Relaxed structures: InSbSTe2

One point defect at a time was put into InSbSTe2: Sb-on-S antisite (6-fold site); In vacancy (site 2 of 2); Te vacancy (site 2 of 4). The perfect cell has 30 atoms. Its lattice was held, and the atoms relaxed.

InSbSTe2 (P1), relaxed in r2SCAN+D3(BJ):
30
Lattice="7.0825 -4.1276 -0.0188 -4.6973 0 -9.8959 7.0825 8.2552 -0.0188" pbc="T T T"
Sb 8.333 2.068 -8.166
Sb 1.251 -2.06 -8.147
Sb 4.712 0.004 -8.056
Sb 1.251 2.068 -8.147
Sb 4.712 4.132 -8.056
Sb -2.37 0.004 -8.037
Te 7.115 0.005 -6.454
Te 7.115 4.133 -6.454
Te 0.033 0.005 -6.435
Te 3.591 -2.062 -6.262
Te 3.591 2.065 -6.262
Te 3.591 6.193 -6.262
Te 2.344 -0.005 -3.387
Te 2.344 4.123 -3.387
Te 9.426 4.123 -3.406
S 5.936 -2.066 -3.189
S 5.936 2.061 -3.189
S 5.936 6.189 -3.189
In 4.9 -0.001 -2.014
In 4.9 4.126 -2.014
In 11.982 4.126 -2.032
In 8.105 2.06 -1.854
In 8.105 6.188 -1.854
In 1.022 2.06 -1.835
S -0.075 0 -0.259
S 7.007 0 -0.278
S 7.007 4.128 -0.278
Te 3.534 -2.066 -0.121
Te 3.534 2.061 -0.121
Te 10.616 2.061 -0.14

InSbSTe2 (P1), relaxed in rVV10:
30
Lattice="7.2624 -4.2292 -0.032 -4.7979 0 -9.7838 7.2624 8.4585 -0.032" pbc="T T T"
Sb 1.29 -2.112 -7.991
Sb 1.29 2.117 -7.991
Sb 8.553 2.117 -8.023
Sb -2.411 0.005 -7.916
Sb 4.852 0.005 -7.948
Sb 4.852 4.234 -7.948
Te 0.036 0.005 -6.26
Te 7.298 0.005 -6.292
Te 7.298 4.234 -6.292
Te 3.707 -2.115 -6.128
Te 3.707 2.114 -6.128
Te 3.707 6.343 -6.128
Te 9.668 4.225 -3.479
Te 2.405 -0.004 -3.447
Te 2.405 4.225 -3.447
S 6.098 -2.116 -3.266
S 6.098 2.113 -3.266
S 6.098 6.342 -3.266
In 5.037 0 -2.056
In 5.037 4.229 -2.056
In 12.299 4.229 -2.088
In 1.044 2.112 -1.851
In 8.306 2.112 -1.883
In 8.306 6.341 -1.883
S -0.081 0.003 -0.251
S 7.182 0.003 -0.283
S 7.182 4.232 -0.283
Te 10.889 2.109 -0.176
Te 3.627 -2.12 -0.144
Te 3.627 2.109 -0.144

InSbSTe2 (P1), relaxed in r2SCAN+D4:
30
Lattice="7.0916 -4.1353 -0.0223 -4.6987 0 -9.9709 7.0916 8.2707 -0.0223" pbc="T T T"
Sb 8.352 2.072 -8.251
Sb 1.26 -2.064 -8.229
Sb 1.26 2.072 -8.229
Sb -2.363 0.005 -8.102
Sb 4.728 0.005 -8.125
Sb 4.728 4.14 -8.125
Te 0.046 0.006 -6.511
Te 7.138 0.006 -6.534
Te 7.138 4.141 -6.534
Te 3.6 -2.066 -6.334
Te 3.6 2.069 -6.334
Te 3.6 6.204 -6.334
Te 2.348 -0.006 -3.393
Te 2.348 4.13 -3.393
Te 9.44 4.13 -3.415
S 5.938 -2.07 -3.192
S 5.938 2.065 -3.192
S 5.938 6.2 -3.192
In 4.905 -0.002 -2.017
In 4.905 4.134 -2.017
In 11.997 4.134 -2.039
In 8.115 2.062 -1.87
In 8.115 6.198 -1.87
In 1.024 2.062 -1.847
S -0.082 0.002 -0.262
S 7.009 0.002 -0.285
S 7.009 4.137 -0.285
Te 3.532 -2.07 -0.118
Te 3.532 2.065 -0.118
Te 10.624 2.065 -0.14

A neutral Sb-on-S antisite (6-fold site) in InSbSTe2 (P1), 30-atom cell, relaxed in r2SCAN+D3(BJ):
30
Lattice="7.0825 -4.1276 -0.0188 -4.6973 0 -9.8959 7.0825 8.2552 -0.0188" pbc="T T T"
Sb 1.245 2.056 -8.216
Sb 1.233 -2.072 -8.092
Sb 8.312 2.065 -8.086
Sb 4.704 4.115 -8.064
Sb -2.346 0.007 -8.041
Sb 4.733 0.009 -7.999
Te 7.097 -0.068 -6.382
Te 0.068 0.044 -6.37
Te 7.092 4.134 -6.419
Te 3.57 -2.11 -6.252
Te 3.608 2.093 -6.256
Te 3.591 6.207 -6.284
Te 2.42 0.001 -3.521
Te 9.397 4.067 -3.387
Te 2.346 4.176 -3.362
S 5.893 -2.003 -3.296
S 5.898 6.123 -3.268
S 5.947 2.075 -3.184
In 11.963 4.132 -2.161
In 4.9 0.016 -2.007
In 1.038 2.061 -2.015
In 4.916 4.111 -1.991
In 8.138 6.192 -1.998
In 8.052 2.04 -1.728
Sb 0.01 0.012 -0.18
S 6.96 0.088 -0.221
S 6.989 4.054 -0.211
Te 3.566 -2.017 -0.098
Te 10.596 2.036 -0.097
Te 3.546 2.08 -0.103

A neutral Sb-on-S antisite (6-fold site) in InSbSTe2 (P1), 30-atom cell, relaxed in rVV10:
30
Lattice="7.2624 -4.2292 -0.032 -4.7979 0 -9.7838 7.2624 8.4585 -0.032" pbc="T T T"
Sb 1.289 2.121 -8.057
Sb 4.85 4.223 -7.981
Sb 1.273 -2.115 -7.904
Sb -2.37 0.002 -7.899
Sb 4.861 0.004 -7.899
Sb 8.521 2.11 -7.925
Te 7.275 -0.066 -6.22
Te 0.076 0.062 -6.173
Te 7.261 4.231 -6.248
Te 3.694 -2.147 -6.09
Te 3.726 2.143 -6.123
Te 3.706 6.342 -6.147
Te 2.467 0.022 -3.566
Te 9.64 4.173 -3.463
S 6.053 -2.037 -3.388
Te 2.406 4.273 -3.424
S 6.064 6.243 -3.382
S 6.129 2.124 -3.267
In 12.285 4.217 -2.259
In 5.041 0.024 -2.057
In 5.058 4.205 -2.055
In 1.04 2.144 -1.997
In 8.331 6.333 -2.018
In 8.255 2.09 -1.739
Sb -0.025 0.003 -0.204
S 7.142 0.083 -0.235
S 7.172 4.152 -0.219
Te 3.662 -2.071 -0.11
Te 3.648 2.127 -0.127
Te 10.871 2.078 -0.14

A neutral Sb-on-S antisite (6-fold site) in InSbSTe2 (P1), 30-atom cell, relaxed in r2SCAN+D4:
30
Lattice="7.0916 -4.1353 -0.0223 -4.6987 0 -9.9709 7.0916 8.2707 -0.0223" pbc="T T T"
Sb 1.26 2.058 -8.356
Sb 1.239 -2.062 -8.166
Sb -2.343 0.009 -8.104
Sb 4.751 0.016 -8.061
Sb 8.327 2.056 -8.142
Sb 4.716 4.123 -8.13
Te 7.119 -0.056 -6.454
Te 0.072 0.037 -6.453
Te 7.118 4.15 -6.498
Te 3.584 -2.114 -6.323
Te 3.607 2.11 -6.344
Te 3.601 6.22 -6.347
Te 2.459 -0.015 -3.581
Te 9.401 4.071 -3.381
Te 2.34 4.181 -3.352
S 5.891 -2.004 -3.305
S 5.892 6.125 -3.263
S 5.951 2.078 -3.171
In 11.972 4.14 -2.159
In 1.056 2.001 -2.095
In 4.911 0.013 -1.997
In 4.917 4.114 -1.98
In 8.159 6.242 -2.05
In 8.065 2.042 -1.724
Sb 0.02 0.017 -0.201
S 6.949 0.132 -0.178
S 6.981 4.026 -0.178
Te 3.573 -2.009 -0.099
Te 10.608 2.042 -0.089
Te 3.53 2.085 -0.103

A neutral In vacancy (site 2 of 2) in InSbSTe2 (P1), 30-atom cell, relaxed in r2SCAN+D3(BJ):
29
Lattice="7.0825 -4.1276 -0.0188 -4.6973 0 -9.8959 7.0825 8.2552 -0.0188" pbc="T T T"
Te 5.915 2.156 -9.864
Sb 1.027 -2.076 -8.648
Sb 4.733 0.004 -8.139
Sb 1.173 1.965 -8.069
Sb 4.663 4.11 -8.062
Sb -2.403 -0.116 -7.856
Sb 8.341 2.056 -7.813
Te 3.211 -2.143 -6.645
Te 7.042 -0.081 -6.371
Te 7.026 4.153 -6.433
Te -0.09 -0.04 -6.273
Te 3.48 1.97 -6.164
Te 3.488 6.24 -5.948
Te 2.58 0.046 -3.439
S 6.135 -2.013 -3.334
S 6.217 6.038 -3.282
S 6.181 2.088 -3.246
Te 2.467 4.255 -3.183
Te 9.729 4.513 -2.974
In 12.442 3.98 -2.358
In 5.107 0.039 -2.167
In 5.15 4.135 -2.066
In 1.147 2.045 -1.859
In 8.256 2.3 -1.75
Te 9.802 6.247 -0.733
S 6.823 -3.813 -0.273
S 6.846 -0.155 -0.199
Te 3.489 1.975 -0.057
S 6.872 3.782 -0.13

A neutral In vacancy (site 2 of 2) in InSbSTe2 (P1), 30-atom cell, relaxed in rVV10:
29
Lattice="7.2624 -4.2292 -0.032 -4.7979 0 -9.7838 7.2624 8.4585 -0.032" pbc="T T T"
Te 6.066 2.208 -9.793
Sb 1.079 -2.13 -8.494
Sb 4.883 0.01 -8.006
Sb 1.24 2.03 -7.957
Sb 4.809 4.225 -7.955
Sb -2.445 -0.079 -7.758
Sb 8.567 2.106 -7.733
Te 3.339 -2.169 -6.482
Te 7.251 4.266 -6.309
Te -0.057 -0.065 -6.165
Te 7.259 -0.069 -6.219
Te 3.596 2.012 -6.012
Te 3.605 6.423 -5.839
S 6.272 -2.09 -3.389
Te 2.654 -0.018 -3.432
S 6.325 6.169 -3.356
S 6.316 2.154 -3.32
Te 2.485 4.345 -3.267
Te 9.97 4.625 -3.042
In 12.741 4.052 -2.377
In 5.277 0.041 -2.201
In 5.245 4.226 -2.086
In 1.161 2.073 -1.884
In 8.451 2.371 -1.81
Te 10.037 6.377 -0.704
S 7.012 -3.937 -0.278
S 7.023 -0.137 -0.198
Te 3.595 2.066 -0.092
S 7.062 3.894 -0.128

A neutral In vacancy (site 2 of 2) in InSbSTe2 (P1), 30-atom cell, relaxed in r2SCAN+D4:
29
Lattice="7.0916 -4.1353 -0.0223 -4.6987 0 -9.9709 7.0916 8.2707 -0.0223" pbc="T T T"
Te 5.913 2.166 -9.922
Sb 1.021 -2.085 -8.748
Sb 4.737 -0.006 -8.218
Sb 1.166 1.961 -8.12
Sb 4.667 4.107 -8.106
Sb -2.416 -0.118 -7.926
Sb 8.353 2.058 -7.855
Te 3.198 -2.155 -6.724
Te 7.024 4.154 -6.488
Te 7.038 -0.085 -6.437
Te -0.095 -0.041 -6.347
Te 3.472 1.969 -6.223
Te 3.483 6.25 -5.989
Te 2.605 0.051 -3.45
S 6.176 -2.013 -3.358
S 6.216 2.089 -3.265
S 6.238 6.074 -3.334
Te 2.494 4.264 -3.159
Te 9.757 4.53 -2.985
In 12.475 4 -2.394
In 5.137 0.039 -2.197
In 5.195 4.163 -2.116
In 1.168 2.039 -1.862
In 8.283 2.329 -1.755
Te 9.821 6.258 -0.742
S 6.822 -3.822 -0.291
S 6.827 -0.166 -0.198
S 6.855 3.793 -0.161
Te 3.47 1.957 -0.026

A neutral Te vacancy (site 2 of 4) in InSbSTe2 (P1), 30-atom cell, relaxed in r2SCAN+D3(BJ):
29
Lattice="7.0825 -4.1276 -0.0188 -4.6973 0 -9.8959 7.0825 8.2552 -0.0188" pbc="T T T"
S 2.394 8.141 -9.747
Sb -2.413 -0.035 -8.211
Sb 4.773 0.025 -8.058
Sb 8.369 2.165 -8.135
Sb 4.732 4.098 -8.072
Sb 1.231 -2.024 -7.987
Sb 1.211 2.08 -7.865
Te 7.108 4.112 -6.397
Te 3.564 -2.144 -6.292
Te -0.01 -0.003 -6.321
Te 7.06 0.007 -6.314
Te 3.622 6.271 -6.312
Te 3.607 2.078 -6.174
Te 2.428 4.415 -3.433
Te 2.33 -0.044 -3.336
S 6.052 -2.039 -3.207
S 6.006 2.01 -3.176
S 6.166 6.049 -3.217
In 11.33 4.056 -3.076
In 5.006 4.108 -2.076
In 4.925 -0.087 -2.05
In 1.16 2.266 -1.992
In 7.99 1.894 -1.555
In 7.992 6.41 -1.556
S 7.146 4.094 -0.392
S 6.99 -0.105 -0.271
Te 3.552 2.134 -0.162
Te 10.596 6.088 -0.214
Te 10.609 2.083 -0.129

A neutral Te vacancy (site 2 of 4) in InSbSTe2 (P1), 30-atom cell, relaxed in rVV10:
29
Lattice="7.2624 -4.2292 -0.032 -4.7979 0 -9.7838 7.2624 8.4585 -0.032" pbc="T T T"
S 2.489 8.379 -9.711
Sb -2.475 -0.03 -8.114
Sb 4.907 0.033 -7.958
Sb 8.575 2.219 -8.001
Sb 1.269 -2.065 -7.851
Sb 4.876 4.209 -7.942
Sb 1.258 2.136 -7.781
Te 3.687 -2.193 -6.162
Te -0.012 0.01 -6.186
Te 7.276 0.034 -6.201
Te 7.321 4.225 -6.227
Te 3.732 6.452 -6.173
Te 3.709 2.132 -6.052
Te 2.473 4.499 -3.471
Te 2.394 -0.057 -3.427
S 6.209 -2.077 -3.289
S 6.344 6.151 -3.277
S 6.17 2.059 -3.239
In 11.67 4.126 -3.052
In 5.049 -0.097 -2.107
In 5.131 4.192 -2.111
In 1.16 2.271 -1.998
In 8.182 1.945 -1.567
In 8.198 6.561 -1.586
S 7.32 4.18 -0.337
Te 10.871 6.221 -0.275
S 7.157 -0.086 -0.245
Te 3.641 2.196 -0.184
Te 10.878 2.158 -0.163

A neutral Te vacancy (site 2 of 4) in InSbSTe2 (P1), 30-atom cell, relaxed in r2SCAN+D4:
29
Lattice="7.0916 -4.1353 -0.0223 -4.6987 0 -9.9709 7.0916 8.2707 -0.0223" pbc="T T T"
S 2.397 8.133 -9.806
Sb -2.407 -0.039 -8.276
Sb 8.394 2.174 -8.211
Sb 1.241 -2.027 -8.055
Sb 4.786 0.021 -8.133
Sb 4.741 4.108 -8.149
Sb 1.214 2.087 -7.925
Te 7.119 4.121 -6.478
Te 3.57 -2.153 -6.36
Te -0.001 -0.006 -6.386
Te 7.062 -0.003 -6.378
Te 3.632 6.287 -6.375
Te 3.612 2.084 -6.245
Te 2.435 4.442 -3.454
Te 2.338 -0.044 -3.344
S 6.061 -2.071 -3.201
S 6.007 2.014 -3.193
S 6.161 6.085 -3.217
In 11.372 4.057 -3.038
In 4.94 -0.097 -2.068
In 5.015 4.119 -2.093
In 1.178 2.29 -2.022
In 7.995 1.902 -1.571
In 8.006 6.424 -1.568
S 7.15 4.102 -0.417
S 6.993 -0.101 -0.296
Te 3.545 2.142 -0.165
Te 10.605 6.096 -0.22
Te 10.614 2.089 -0.131
